Relaxed structures: NiAs

Biaxial strain was applied to NiAs in the (10-10) plane. Positive strain is tensile. The atoms and the rest of the lattice relaxed, so that the only stress is the imposed one.

NiAs (P63/mmc), -1% biaxial strain in the (10-10) plane, relaxed in PBEsol (VASP):
{"group": "Cmcm", "cell": {"a": 3.566, "b": 6.318, "c": 4.893}, "sites": [["As", "4c", 0, 0.33, 0.75], ["Ni", "4a", 0, 0, 0]]}

NiAs (P63/mmc), -1% biaxial strain in the (10-10) plane, relaxed in PBE (CP2K):
{"group": "Cmcm", "cell": {"a": 3.631, "b": 6.43, "c": 4.991}, "sites": [["As", "4c", 0, 0.3302, 0.75], ["Ni", "4a", 0, 0, 0]]}

NiAs (P63/mmc), +1% biaxial strain in the (10-10) plane, relaxed in PBEsol (VASP):
{"group": "Cmcm", "cell": {"a": 3.638, "b": 6.165, "c": 4.992}, "sites": [["As", "4c", 0, 0.3364, 0.75], ["Ni", "4a", 0, 0, 0]]}

NiAs (P63/mmc), +1% biaxial strain in the (10-10) plane, relaxed in PBE (CP2K):
{"group": "Cmcm", "cell": {"a": 3.705, "b": 6.28, "c": 5.092}, "sites": [["As", "4c", 0, 0.3362, 0.75], ["Ni", "4a", 0, 0, 0]]}

NiAs (P63/mmc), +2% biaxial strain in the (10-10) plane, relaxed in PBEsol (VASP):
{"group": "Cmcm", "cell": {"a": 3.674, "b": 6.096, "c": 5.042}, "sites": [["As", "4c", 0, 0.3392, 0.75], ["Ni", "4a", 0, 0, 0]]}

NiAs (P63/mmc), +2% biaxial strain in the (10-10) plane, relaxed in r2SCAN (VASP):
{"group": "Cmcm", "cell": {"a": 3.674, "b": 6.114, "c": 5.107}, "sites": [["As", "4c", 0, 0.3384, 0.75], ["Ni", "4a", 0, 0, 0]]}

NiAs (P63/mmc), +2% biaxial strain in the (10-10) plane, relaxed in PBE (CP2K):
{"group": "Cmcm", "cell": {"a": 3.741, "b": 6.211, "c": 5.143}, "sites": [["As", "4c", 0, 0.3389, 0.75], ["Ni", "4a", 0, 0, 0]]}

NiAs (P63/mmc), +2% biaxial strain in the (10-10) plane, other dimensions held, relaxed in PBEsol (VASP):
{"group": "Cmcm", "cell": {"a": 3.674, "b": 6.239, "c": 5.042}, "sites": [["As", "4c", 0, 0.336, 0.75], ["Ni", "4a", 0, 0, 0]]}

NiAs (P63/mmc), +2% biaxial strain in the (10-10) plane, other dimensions held, relaxed in r2SCAN (VASP):
{"group": "Cmcm", "cell": {"a": 3.674, "b": 6.239, "c": 5.107}, "sites": [["As", "4c", 0, 0.3357, 0.75], ["Ni", "4a", 0, 0, 0]]}

NiAs (P63/mmc), +2% biaxial strain in the (10-10) plane, other dimensions held, relaxed in PBE (CP2K):
{"group": "Cmcm", "cell": {"a": 3.741, "b": 6.353, "c": 5.143}, "sites": [["As", "4c", 0, 0.3359, 0.75], ["Ni", "4a", 0, 0, 0]]}
